Cubic Ca3Ni4As4 from first principles

The starting structure is that of Ca3Ir4Si4 (I-43m), with Ir replaced by Ni, and Si replaced by As.

Method
VASP relaxed the atoms and the lattice in PBE, with PBE PAW potentials (Ca_pv, Ni_pv, As), a 520 eV cutoff, Gaussian smearing of 0.1 eV and 5×5×5 k-points along the computed cell's own vectors. The spins are collinear and spin–orbit coupling is left out, so no moment has an orbital part. An atom's moment is the part within a sphere round it, so the atoms' moments needn't add up to the cell's.

Computing times, on virtual CPUs of a shared server
Method | k-points | Work | Runs | Total CPU time
PBE (VASP) | 5×5×5 | 1 cell of 11 atoms, relaxed | 5 | 2.2 h
A total includes any relaxation, mostly from another method's geometry, and further runs for band edges, spin states, other properties or references, whose cells and meshes can differ.

The PBE formation energy is against the pure elements, each relaxed by the same method, and has no fitted corrections. In a test on known compounds, such values lay typically 0.05 eV per atom from measured enthalpies, and over 0.18 in one case of ten. It doesn't show whether the crystal is stable against other compounds.

Structure
The crystal is cubic (I-43m). Its 11-atom cell in extended XYZ format, in Å:
11
Lattice="-3.6826 3.6826 3.6826 3.6826 -3.6826 3.6826 3.6826 3.6826 -3.6826" pbc="T T T"
Ca 0 3.683 0
Ca 0 0 3.683
Ca 3.683 0 0
Ni 2.699 -2.699 2.699
Ni 2.699 2.699 -2.699
Ni 0.984 0.984 0.984
Ni -2.699 2.699 2.699
As 1.371 -1.371 1.371
As 2.312 2.312 2.312
As 1.371 1.371 -1.371
As -1.371 1.371 1.371

Spin moments in μB, in the same order of atoms:
PBE: 0.00 0.00 0.00 0.00 0.00 0.00 0.00 0.00 0.00 0.00 0.00

Results
Property | Method and value
Net spin moment of the 11-atom cell | PBE gives 0.00 μB
Formation energy | PBE gives −0.691 eV/atom
Volume | PBE gives 18.16 Å³ per atom

In PBE the state given has no atom with a moment of 0.1 μB or more, and no gap or one of under 0.1 eV. Its spins started with sizes of 1.5 μB on Ni. The crystal was first relaxed from a start with parallel spins, and two other patterns of signs were then tried at that geometry. Both ended with much the same moments as the first. An order that wasn't tried may lie lower. The relaxation kept the symmetry of the atoms and their starting spins. Any distortions of under 0.02 Å were then averaged out.